Computed properties of Hg6STe5 (Cm)

Hg6STe5 was built from Zn6STe5 (Cm; itself made from ZnTe by substitution) by replacing Zn by Hg.

Method
VASP relaxed the cell in PBE, with PBE PAW potentials (S, Te, Hg), a 450 eV cutoff, Gaussian smearing of 0.02 eV. A copy was also relaxed with the machine-learned potential PET-OMat-S.

Computing times, on virtual CPUs of a shared server
Method | k-points | One run
PBE (VASP) | 5×5×2 | not given
r2SCAN (GPAW) | 5×5×2 | 28 min on 8 CPUs
PET-OMat-S | n/a | under 1 s on 1 CPU
One run is the wall time to compute the 12-atom cell from scratch, at fixed geometry with those k-points, plus any analysis of its bands, orbitals and charges, which differs between methods.

The formation energy's elemental references include the S8 molecule.

Structure
Monoclinic, Cm (No. 8), with a = 17.139 Å, b = 4.637 Å, c = 11.042 Å, β = 105.8°
S 2a (0.0151, 0, 0.6552)
Hg 2a (0.5552, 0, 0.1161), 2a (0.6012, 0, 0.7164), 2a (0.8955, 0, 0.7642), 2a (0.9471, 0, 0.4138), 2a (0.2225, 0, 0.4418), 2a (0.2805, 0, 0.0489)
Te 2a (0.6782, 0, 0.9833), 2a (0.7331, 0, 0.5978), 2a (0.0657, 0, 0.2694), 2a (0.3500, 0, 0.3215), 2a (0.4059, 0, 0.9215)

Properties
Property | PBE | PET-OMat-S
Formation energy (eV/atom) | −0.134 | −0.140
Volume per atom (Å³) | 35.18 | 35.18
Bulk modulus (GPa) | n/a | 34

It has no band gap in PBE. In GPAW, PBE gives a formation energy of −0.176 eV/atom. The force field Stillinger-Weber disagrees on the volume per atom, giving 32.09 Å³.

Stability
At 0 K, PET-OMat-S finds no imaginary vibration in a supercell of 48 atoms.